Relaxed structures: MnCo

A uniaxial stress strained MnCo along [001]. Positive strain is tensile. The atoms and the rest of the lattice relaxed, so that the only stress is the imposed one.

MnCo (Pm-3m), spin-polarized, relaxed in MS1 (VASP):
{"group": "Pm-3m", "cell": {"a": 2.834}, "sites": [["Co", "1b", 0.5, 0.5, 0.5], ["Mn", "1a", 0, 0, 0]]}

MnCo (Pm-3m), +1.5% uniaxial strain along [001], spin-polarized, relaxed in PBEsol (VASP):
{"group": "P4/mmm", "cell": {"a": 2.795, "c": 2.851}, "sites": [["Co", "1d", 0.5, 0.5, 0.5], ["Mn", "1a", 0, 0, 0]]}

MnCo (Pm-3m), +1.5% uniaxial strain along [001], spin-polarized, relaxed in LDA (GPAW):
{"group": "P4/mmm", "cell": {"a": 2.764, "c": 2.82}, "sites": [["Co", "1d", 0.5, 0.5, 0.5], ["Mn", "1a", 0, 0, 0]]}

MnCo (Pm-3m), +1.5% uniaxial strain along [001], spin-polarized, relaxed in MS1 (VASP):
{"group": "P4/mmm", "cell": {"a": 2.821, "c": 2.877}, "sites": [["Co", "1d", 0.5, 0.5, 0.5], ["Mn", "1a", 0, 0, 0]]}

MnCo (Pm-3m), +1.5% uniaxial strain along [001], spin-polarized, relaxed in r2SCAN (GPAW):
{"group": "P4/mmm", "cell": {"a": 2.836, "c": 2.89}, "sites": [["Co", "1d", 0.5, 0.5, 0.5], ["Mn", "1a", 0, 0, 0]]}

MnCo (Pm-3m), +3% uniaxial strain along [001], spin-polarized, relaxed in PBEsol (VASP):
{"group": "P4/mmm", "cell": {"a": 2.781, "c": 2.893}, "sites": [["Co", "1d", 0.5, 0.5, 0.5], ["Mn", "1a", 0, 0, 0]]}

MnCo (Pm-3m), +3% uniaxial strain along [001], spin-polarized, relaxed in LDA (GPAW):
{"group": "P4/mmm", "cell": {"a": 2.749, "c": 2.862}, "sites": [["Co", "1d", 0.5, 0.5, 0.5], ["Mn", "1a", 0, 0, 0]]}

MnCo (Pm-3m), +3% uniaxial strain along [001], spin-polarized, relaxed in MS1 (VASP):
{"group": "P4/mmm", "cell": {"a": 2.806, "c": 2.919}, "sites": [["Co", "1d", 0.5, 0.5, 0.5], ["Mn", "1a", 0, 0, 0]]}

MnCo (Pm-3m), +3% uniaxial strain along [001], spin-polarized, relaxed in r2SCAN (GPAW):
{"group": "P4/mmm", "cell": {"a": 2.823, "c": 2.933}, "sites": [["Co", "1d", 0.5, 0.5, 0.5], ["Mn", "1a", 0, 0, 0]]}

MnCo (Pm-3m), +4.5% uniaxial strain along [001], spin-polarized, relaxed in PBEsol (VASP):
{"group": "P4/mmm", "cell": {"a": 2.768, "c": 2.935}, "sites": [["Co", "1d", 0.5, 0.5, 0.5], ["Mn", "1a", 0, 0, 0]]}

MnCo (Pm-3m), +4.5% uniaxial strain along [001], spin-polarized, relaxed in LDA (GPAW):
{"group": "P4/mmm", "cell": {"a": 2.734, "c": 2.903}, "sites": [["Co", "1d", 0.5, 0.5, 0.5], ["Mn", "1a", 0, 0, 0]]}

MnCo (Pm-3m), +4.5% uniaxial strain along [001], spin-polarized, relaxed in MS1 (VASP):
{"group": "P4/mmm", "cell": {"a": 2.793, "c": 2.962}, "sites": [["Co", "1d", 0.5, 0.5, 0.5], ["Mn", "1a", 0, 0, 0]]}

MnCo (Pm-3m), +4.5% uniaxial strain along [001], spin-polarized, relaxed in r2SCAN (GPAW):
{"group": "P4/mmm", "cell": {"a": 2.81, "c": 2.976}, "sites": [["Co", "1d", 0.5, 0.5, 0.5], ["Mn", "1a", 0, 0, 0]]}

MnCo (Pm-3m), +4.5% uniaxial strain along [001], other dimensions held, spin-polarized, relaxed in PBEsol (VASP):
{"group": "P4/mmm", "cell": {"a": 2.809, "c": 2.935}, "sites": [["Co", "1d", 0.5, 0.5, 0.5], ["Mn", "1a", 0, 0, 0]]}

MnCo (Pm-3m), +4.5% uniaxial strain along [001], other dimensions held, spin-polarized, relaxed in LDA (GPAW):
{"group": "P4/mmm", "cell": {"a": 2.778, "c": 2.903}, "sites": [["Co", "1d", 0.5, 0.5, 0.5], ["Mn", "1a", 0, 0, 0]]}

MnCo (Pm-3m), +4.5% uniaxial strain along [001], other dimensions held, spin-polarized, relaxed in MS1 (VASP):
{"group": "P4/mmm", "cell": {"a": 2.834, "c": 2.962}, "sites": [["Co", "1d", 0.5, 0.5, 0.5], ["Mn", "1a", 0, 0, 0]]}

MnCo (Pm-3m), +4.5% uniaxial strain along [001], other dimensions held, spin-polarized, relaxed in r2SCAN (GPAW):
{"group": "P4/mmm", "cell": {"a": 2.848, "c": 2.976}, "sites": [["Co", "1d", 0.5, 0.5, 0.5], ["Mn", "1a", 0, 0, 0]]}
